TbFe3B4O12 (C2)

The starting structure is Materials Project mp-19136.

Method
VASP relaxed the atoms and the lattice in PBE+U, with PBE PAW potentials (B, O, Fe_pv, Tb_3), a 520 eV cutoff, Gaussian smearing of 0.05 eV, U = 5.3 eV on Fe d and 4×4×4 k-points along the computed cell's own vectors. r2SCAN was run once at that geometry, with no U, from the same starting spins. The spins are collinear and spin–orbit coupling is left out, so no moment has an orbital part. An atom's moment is the part within a sphere round it, so the atoms' moments needn't add up to the cell's. In a test, such moments on V to Ni lay typically 0.2 to 0.4 μB from measured ordered moments. In a test, a search of spin orders like the one below ended with antiparallel spins for three in four known antiferromagnets, and with parallel ones for seven in eight ferromagnets.

Computing times, on virtual CPUs of a shared Intel Xeon server
Method | k-points | Work | Runs | Total CPU time
PBE+U (VASP) | 4×4×4 | 1 cell of 20 atoms, relaxed | 5 | 52 min
r2SCAN (VASP) | 4×4×4 | 1 cell of 20 atoms, fixed geometry | 1 | 40 min
A total includes any relaxation, mostly from another method's geometry, and further runs for band edges, spin states, other properties or references, whose cells and meshes can differ.

The relaxed crystal lies within 0.1 Å of the higher symmetry R32. In a test of crystals so near a higher symmetry, about one in twenty had stopped over 1 meV per atom short of its minimum. The 4f electrons of Tb are frozen in the core, as in Tb³⁺, so no computed moment includes theirs. By Hund's rules the free ion has 9 μB, from spin and orbit together, and a crystal's field can lower that. The PBE+U formation energy is against the pure elements, each relaxed by the same method but with no U on Fe. It includes the fitted corrections of Wang et al. (2021) that the Materials Project uses: −0.687 eV for each O and −2.256 eV for each Fe. In a test on known compounds, such values lay typically 0.05 eV per atom from measured enthalpies, and over 0.18 in one case of ten. It doesn't show whether the crystal is stable against other compounds.

Results
Net spin moment of the 20-atom cell, without the 4f electrons of Tb: PBE+U gives 5.00 μB, r2SCAN gives 5.00 μB
Formation energy: PBE+U gives −2.588 eV/atom
Volume: PBE+U gives 10.26 Å³ per atom

In PBE+U the state given has antiparallel spins that don't cancel, and a gap at the computed k-points. Its spins started with sizes of 5 μB on Fe. The crystal was first relaxed from a start with parallel spins, and one other pattern of signs was then tried at that geometry. That lay 17 meV per atom of Fe below the first state, so it was relaxed in its turn and is the one given. The first had parallel spins, with a net moment of 15.00 μB for this cell. An order that wasn't tried may lie lower. The relaxation kept the symmetry of the atoms and their starting spins. Any distortions of under 0.02 Å were then averaged out. The crystal started in the space group R32 and ended in C2. That change may belong to this one state at 0 K, and need not be seen in a sample.

Structure
The crystal is monoclinic (C2). Its 20-atom cell in fractional coordinates:
a, b, c = 6.118, 6.12, 6.12 Å; α, β, γ = 103.91°, 103.75°, 103.75°
B 0.5 0.0511 0.9489
B 0.949 0.5002 0.0509
B 0.5 0.4997 0.5003
B 0.051 0.9491 0.4998
O 0.6442 0.3559 0.5005
O 0.5 0.6432 0.3568
O 0.7952 0.6325 0.0294
O 0.2048 0.9706 0.3675
O 0.6329 0.0292 0.7955
O 0.9071 0.0927 0.4989
O 0.3558 0.4995 0.6441
O 0.5 0.9076 0.0924
O 0.3671 0.2045 0.9708
O 0.0929 0.5011 0.9073
O 0.0288 0.796 0.6324
O 0.9712 0.3676 0.204
Fe 0.4507 0.5492 0.0003
Fe 0.5493 0.9997 0.4508
Fe 0 0.4512 0.5488
Tb 0 0.9995 0.0005

Spin moments in μB, without the 4f electrons of Tb, in the same order of atoms:
PBE+U: 0.02 0.00 0.01 0.00 0.00 0.15 0.08 0.08 0.08 0.00 0.00 0.14 0.08 0.00 −0.08 −0.08 4.36 4.36 −4.35 0.01
r2SCAN: 0.02 0.00 0.01 0.00 0.01 0.19 0.10 0.10 0.10 0.00 0.01 0.17 0.10 0.00 −0.10 −0.10 4.20 4.20 −4.19 0.01